Relaxed structures: CaCu2P2

One point defect at a time was put into CaCu2P2: Cu vacancy (4-fold site); Ca-on-Cu antisite (5-fold site). The perfect cell has 30 atoms. Its lattice was held, and the atoms relaxed.

CaCu2P2 (P4/nmm), relaxed in PBEsol (GPAW):
{"group": "P4/nmm", "origin": 2, "cell": {"a": 3.976, "c": 9.781}, "sites": [["Ca", "2c", 0.25, 0.25, 0.7549], ["Cu", "2a", 0.25, 0.75, 0], ["Cu", "2c", 0.25, 0.25, 0.3689], ["P", "2b", 0.25, 0.75, 0.5], ["P", "2c", 0.25, 0.25, 0.1354]]}

A neutral Cu vacancy (4-fold site) in CaCu2P2 (P4/nmm), 30-atom cell, relaxed in r2SCAN (VASP):
{"group": "C222", "cell": {"a": 5.68, "b": 17.039, "c": 9.757}, "sites": [["Ca", "4k", 0.25, 0.25, 0.2472], ["Ca", "8l", 0.2428, 0.081, 0.7646], ["Cu", "2b", 0, 0.5, 0], ["Cu", "4g", 0, 0.1658, 0], ["Cu", "4g", 0, 0.3307, 0], ["Cu", "4k", 0.25, 0.25, 0.6289], ["Cu", "8l", 0.2451, 0.4163, 0.3699], ["P", "2c", 0, 0.5, 0.5], ["P", "2d", 0, 0, 0.5], ["P", "4h", 0, 0.1653, 0.5], ["P", "4h", 0, 0.3329, 0.5], ["P", "4k", 0.25, 0.25, 0.8647], ["P", "8l", 0.2443, 0.4146, 0.1331]]}

A neutral Cu vacancy (4-fold site) in CaCu2P2 (P4/nmm), 30-atom cell, relaxed in PBEsol (GPAW):
{"group": "C222", "cell": {"a": 5.622, "b": 16.867, "c": 9.781}, "sites": [["Ca", "4k", 0.25, 0.25, 0.2453], ["Ca", "8l", 0.2445, 0.0814, 0.7644], ["Cu", "2b", 0, 0.5, 0], ["Cu", "4g", 0, 0.1659, 0], ["Cu", "4g", 0, 0.3316, 0], ["Cu", "4k", 0.25, 0.25, 0.6312], ["Cu", "8l", 0.2463, 0.4163, 0.3674], ["P", "2c", 0, 0.5, 0.5], ["P", "2d", 0, 0, 0.5], ["P", "4h", 0, 0.1656, 0.5], ["P", "4h", 0, 0.3331, 0.5], ["P", "4k", 0.25, 0.25, 0.865], ["P", "8l", 0.2474, 0.4157, 0.1323]]}

A neutral Ca-on-Cu antisite (5-fold site) in CaCu2P2 (P4/nmm), 30-atom cell, relaxed in r2SCAN (VASP) (doubtful: the cell, or its vacuum, may be too small for this result):
{"group": "Cmm2", "cell": {"a": 5.68, "b": 17.039, "c": 9.757}, "sites": [["Ca", "2a", 0, 0, 0.2359], ["Ca", "2a", 0, 0, 0.5874], ["Ca", "2b", 0, 0.5, 0.7621], ["Ca", "4e", 0, 0.1689, 0.7696], ["Ca", "4e", 0, 0.3317, 0.2341], ["Cu", "2b", 0, 0.5, 0.3736], ["Cu", "4c", 0.25, 0.25, 0.0041], ["Cu", "4e", 0, 0.1688, 0.3666], ["Cu", "4e", 0, 0.3247, 0.6491], ["Cu", "8f", 0.2485, 0.0817, 0.004], ["P", "2a", 0, 0, 0.8644], ["P", "2b", 0, 0.5, 0.1397], ["P", "4c", 0.25, 0.25, 0.5004], ["P", "4e", 0, 0.1661, 0.1357], ["P", "4e", 0, 0.3336, 0.8748], ["P", "8f", 0.1993, 0.3977, 0.4879]]}

A neutral Ca-on-Cu antisite (5-fold site) in CaCu2P2 (P4/nmm), 30-atom cell, relaxed in PBEsol (GPAW) (doubtful: the cell, or its vacuum, may be too small for this result):
{"group": "Cmm2", "cell": {"a": 5.622, "b": 16.867, "c": 9.781}, "sites": [["Ca", "2a", 0, 0, 0.2384], ["Ca", "2a", 0, 0, 0.5908], ["Ca", "2b", 0, 0.5, 0.7659], ["Ca", "4e", 0, 0.1692, 0.7706], ["Ca", "4e", 0, 0.3323, 0.2338], ["Cu", "2b", 0, 0.5, 0.3718], ["Cu", "4c", 0.25, 0.25, 0.0038], ["Cu", "4e", 0, 0.1703, 0.364], ["Cu", "4e", 0, 0.3268, 0.65], ["Cu", "8f", 0.2477, 0.0816, 0.0048], ["P", "2a", 0, 0, 0.8647], ["P", "2b", 0, 0.5, 0.1396], ["P", "4c", 0.25, 0.25, 0.5014], ["P", "4e", 0, 0.1664, 0.1351], ["P", "4e", 0, 0.3341, 0.875], ["P", "8f", 0.204, 0.3976, 0.4856]]}
